Relaxed structures: Sc4Ir2Si

The outermost plane of Sc on both faces of a (0001) film of Sc4Ir2Si was replaced by Ti, Y or Hf. The film has 14 atoms in its cell. They relaxed, at the in-plane lattice that an earlier step gave it.

A (0001) film of Sc4Ir2Si, about 15 Å thick (on the ordered crystal's own axes), relaxed in PBEsol (our DFT code):
14
Lattice="4.5038 0 0 -2.2519 3.9004 0 0 0 26.001" pbc="T T F"
Sc 0 2.6 6.576
Ir 0 0 7.654
Sc 2.252 1.3 8.279
Si 0 2.6 9.316
Sc 0 0 10.404
Ir 2.252 1.3 11.095
Sc 0 2.6 12.171
Sc 2.252 1.3 13.83
Ir 0 2.6 14.906
Sc 0 0 15.597
Si 2.252 1.3 16.685
Sc 0 2.6 17.722
Ir 0 0 18.347
Sc 2.252 1.3 19.425

A (0001) film of Sc4Ir2Si, about 15 Å thick (on the ordered crystal's own axes), relaxed in r2SCAN (VASP):
14
Lattice="4.5038 0 0 -2.2519 3.9004 0 0 0 26.001" pbc="T T F"
Sc 0 2.6 6.455
Ir 0 0 7.545
Sc 2.252 1.3 8.194
Si 0 2.6 9.248
Sc 0 0 10.343
Ir 2.252 1.3 11.071
Sc 0 2.6 12.153
Sc 2.252 1.3 13.848
Ir 0 2.6 14.93
Sc 0 0 15.658
Si 2.252 1.3 16.753
Sc 0 2.6 17.807
Ir 0 0 18.456
Sc 2.252 1.3 19.547

A (0001) film of Sc4Ir2Si, about 15 Å thick (on the ordered crystal's own axes), with Ti for the outermost Sc, spin-polarized, relaxed in PBEsol (our DFT code):
14
Lattice="4.5038 0 0 -2.2519 3.9004 0 0 0 25.8499" pbc="T T F"
Ti 0 2.6 6.748
Ir 0 0 7.523
Sc 2.252 1.3 8.227
Si 0 2.6 9.309
Sc 0 0 10.342
Ir 2.252 1.3 10.995
Sc 0 2.6 12.111
Sc 2.252 1.3 13.739
Ir 0 2.6 14.855
Sc 0 0 15.508
Si 2.252 1.3 16.541
Sc 0 2.6 17.623
Ir 0 0 18.326
Ti 2.252 1.3 19.101

A (0001) film of Sc4Ir2Si, about 15 Å thick (on the ordered crystal's own axes), with Ti for the outermost Sc, spin-polarized, relaxed in r2SCAN (VASP) (doubtful):
14
Lattice="4.5038 0 0 -2.2519 3.9004 0 0 0 25.8499" pbc="T T F"
Ti 0 2.6 6.611
Ir 0 0 7.406
Sc 2.252 1.3 8.139
Si 0 2.6 9.26
Sc 0 0 10.285
Ir 2.252 1.3 10.969
Sc 0 2.6 12.096
Sc 2.252 1.3 13.754
Ir 0 2.6 14.881
Sc 0 0 15.565
Si 2.252 1.3 16.59
Sc 0 2.6 17.711
Ir 0 0 18.444
Ti 2.252 1.3 19.239

A (0001) film of Sc4Ir2Si, about 15 Å thick (on the ordered crystal's own axes), with Y for the outermost Sc, relaxed in PBEsol (our DFT code):
14
Lattice="4.5038 0 0 -2.2519 3.9004 0 0 0 25.8499" pbc="T T F"
Y 0 2.6 6.274
Ir 0 0 7.566
Sc 2.252 1.3 8.22
Si 0 2.6 9.224
Sc 0 0 10.33
Ir 2.252 1.3 11.024
Sc 0 2.6 12.094
Sc 2.252 1.3 13.756
Ir 0 2.6 14.826
Sc 0 0 15.52
Si 2.252 1.3 16.625
Sc 0 2.6 17.63
Ir 0 0 18.284
Y 2.252 1.3 19.576

A (0001) film of Sc4Ir2Si, about 15 Å thick (on the ordered crystal's own axes), with Y for the outermost Sc, relaxed in r2SCAN (VASP):
14
Lattice="4.5038 0 0 -2.2519 3.9004 0 0 0 25.8499" pbc="T T F"
Y 0 2.6 6.14
Ir 0 0 7.448
Sc 2.252 1.3 8.13
Si 0 2.6 9.158
Sc 0 0 10.266
Ir 2.252 1.3 10.998
Sc 0 2.6 12.076
Sc 2.252 1.3 13.774
Ir 0 2.6 14.852
Sc 0 0 15.584
Si 2.252 1.3 16.692
Sc 0 2.6 17.72
Ir 0 0 18.402
Y 2.252 1.3 19.709

A (0001) film of Sc4Ir2Si, about 15 Å thick (on the ordered crystal's own axes), with Hf for the outermost Sc, relaxed in PBEsol (our DFT code):
14
Lattice="4.5038 0 0 -2.2519 3.9004 0 0 0 25.8499" pbc="T T F"
Hf 0 2.6 6.568
Ir 0 0 7.453
Sc 2.252 1.3 8.238
Si 0 2.6 9.291
Sc 0 0 10.35
Ir 2.252 1.3 11.002
Sc 0 2.6 12.111
Sc 2.252 1.3 13.739
Ir 0 2.6 14.848
Sc 0 0 15.5
Si 2.252 1.3 16.559
Sc 0 2.6 17.612
Ir 0 0 18.397
Hf 2.252 1.3 19.282

A (0001) film of Sc4Ir2Si, about 15 Å thick (on the ordered crystal's own axes), with Hf for the outermost Sc, relaxed in r2SCAN (VASP):
14
Lattice="4.5038 0 0 -2.2519 3.9004 0 0 0 25.8499" pbc="T T F"
Hf 0 2.6 6.459
Ir 0 0 7.332
Sc 2.252 1.3 8.159
Si 0 2.6 9.227
Sc 0 0 10.294
Ir 2.252 1.3 10.978
Sc 0 2.6 12.094
Sc 2.252 1.3 13.756
Ir 0 2.6 14.872
Sc 0 0 15.556
Si 2.252 1.3 16.622
Sc 0 2.6 17.691
Ir 0 0 18.518
Hf 2.252 1.3 19.391
